Relaxed structures: ScVO4

In ScVO4, one V atom in 8 was replaced by Ga or Pd. All runs used one cell of 48 atoms, in which the atoms and the lattice relaxed.

ScVO4 (I41/amd), relaxed in r2SCAN+D3(BJ):
{"group": "I4_1/amd", "origin": 2, "cell": {"a": 6.76, "c": 6.103}, "sites": [["O", "16h", 0, 0.0568, 0.1968], ["Sc", "4a", 0, 0.25, 0.875], ["V", "4b", 0, 0.25, 0.375]]}

Ga substituting for V in ScVO4 (I41/amd), 1 in 8, spin-polarized, relaxed in r2SCAN:
{"group": "I-42m", "cell": {"a": 9.583, "c": 12.345}, "sites": [["Ga", "2a", 0, 0, 0], ["O", "8i", 0.0971, 0.0971, 0.5876], ["O", "8i", 0.0977, 0.0977, 0.1016], ["O", "8i", 0.1531, 0.1531, 0.7864], ["O", "8i", 0.1536, 0.1536, 0.2942], ["O", "16j", 0.0957, 0.4025, 0.6619], ["O", "16j", 0.1502, 0.3437, 0.966], ["Sc", "4c", 0, 0.5, 0], ["Sc", "4e", 0, 0, 0.2511], ["Sc", "8i", 0.2499, 0.2499, 0.6262], ["V", "2b", 0, 0, 0.5], ["V", "4d", 0, 0.5, 0.25], ["V", "8i", 0.2481, 0.2481, 0.8778]]}

Ga substituting for V in ScVO4 (I41/amd), 1 in 8, spin-polarized, relaxed in PBEsol:
{"group": "I-42m", "cell": {"a": 9.567, "c": 12.262}, "sites": [["Ga", "2a", 0, 0, 0], ["O", "8i", 0.0976, 0.0976, 0.5878], ["O", "8i", 0.0978, 0.0978, 0.1028], ["O", "8i", 0.1528, 0.1528, 0.2942], ["O", "8i", 0.1531, 0.1531, 0.7861], ["O", "16j", 0.0958, 0.4021, 0.6614], ["O", "16j", 0.1499, 0.344, 0.9664], ["Sc", "4c", 0, 0.5, 0], ["Sc", "4e", 0, 0, 0.2505], ["Sc", "8i", 0.2489, 0.2489, 0.1253], ["V", "2b", 0, 0, 0.5], ["V", "4d", 0, 0.5, 0.25], ["V", "8i", 0.2482, 0.2482, 0.8777]]}

Ga substituting for V in ScVO4 (I41/amd), 1 in 8, spin-polarized, relaxed in r2SCAN+D3(BJ):
{"group": "I-42m", "cell": {"a": 9.556, "c": 12.317}, "sites": [["Ga", "2a", 0, 0, 0], ["O", "8i", 0.0972, 0.0972, 0.5877], ["O", "8i", 0.0977, 0.0977, 0.1017], ["O", "8i", 0.153, 0.153, 0.7861], ["O", "8i", 0.1535, 0.1535, 0.2942], ["O", "16j", 0.0957, 0.4023, 0.6618], ["O", "16j", 0.1499, 0.3437, 0.9661], ["Sc", "4c", 0, 0.5, 0], ["Sc", "4e", 0, 0, 0.2513], ["Sc", "8i", 0.2499, 0.2499, 0.6264], ["V", "2b", 0, 0, 0.5], ["V", "4d", 0, 0.5, 0.25], ["V", "8i", 0.248, 0.248, 0.8777]]}

Pd substituting for V in ScVO4 (I41/amd), 1 in 8, spin-polarized, relaxed in r2SCAN:
{"group": "I-42m", "cell": {"a": 9.593, "c": 12.339}, "sites": [["O", "8i", 0.0934, 0.0934, 0.1105], ["O", "8i", 0.0971, 0.0971, 0.5869], ["O", "8i", 0.153, 0.153, 0.2935], ["O", "8i", 0.156, 0.156, 0.7812], ["O", "16j", 0.0946, 0.4021, 0.6613], ["O", "16j", 0.1488, 0.3408, 0.9655], ["Pd", "2a", 0, 0, 0], ["Sc", "4c", 0, 0.5, 0], ["Sc", "4e", 0, 0, 0.2551], ["Sc", "8i", 0.2488, 0.2488, 0.6251], ["V", "2b", 0, 0, 0.5], ["V", "4d", 0, 0.5, 0.25], ["V", "8i", 0.2475, 0.2475, 0.8758]]}

Pd substituting for V in ScVO4 (I41/amd), 1 in 8, spin-polarized, relaxed in PBEsol:
{"group": "I-42m", "cell": {"a": 9.577, "c": 12.252}, "sites": [["O", "8i", 0.0933, 0.0933, 0.1114], ["O", "8i", 0.0974, 0.0974, 0.5873], ["O", "8i", 0.1528, 0.1528, 0.2928], ["O", "8i", 0.1557, 0.1557, 0.7806], ["O", "16j", 0.0948, 0.4018, 0.6608], ["O", "16j", 0.1485, 0.3411, 0.9659], ["Pd", "2a", 0, 0, 0], ["Sc", "4c", 0, 0.5, 0], ["Sc", "4e", 0, 0, 0.2555], ["Sc", "8i", 0.2492, 0.2492, 0.6247], ["V", "2b", 0, 0, 0.5], ["V", "4d", 0, 0.5, 0.25], ["V", "8i", 0.2473, 0.2473, 0.8757]]}

Pd substituting for V in ScVO4 (I41/amd), 1 in 8, spin-polarized, relaxed in r2SCAN+D3(BJ):
{"group": "I-42m", "cell": {"a": 9.564, "c": 12.312}, "sites": [["O", "8i", 0.0935, 0.0935, 0.1105], ["O", "8i", 0.0973, 0.0973, 0.5869], ["O", "8i", 0.1529, 0.1529, 0.2934], ["O", "8i", 0.1557, 0.1557, 0.7811], ["O", "16j", 0.0946, 0.4018, 0.6612], ["O", "16j", 0.1484, 0.3408, 0.9656], ["Pd", "2a", 0, 0, 0], ["Sc", "4c", 0, 0.5, 0], ["Sc", "4e", 0, 0, 0.2553], ["Sc", "8i", 0.249, 0.249, 0.625], ["V", "2b", 0, 0, 0.5], ["V", "4d", 0, 0.5, 0.25], ["V", "8i", 0.2473, 0.2473, 0.8758]]}
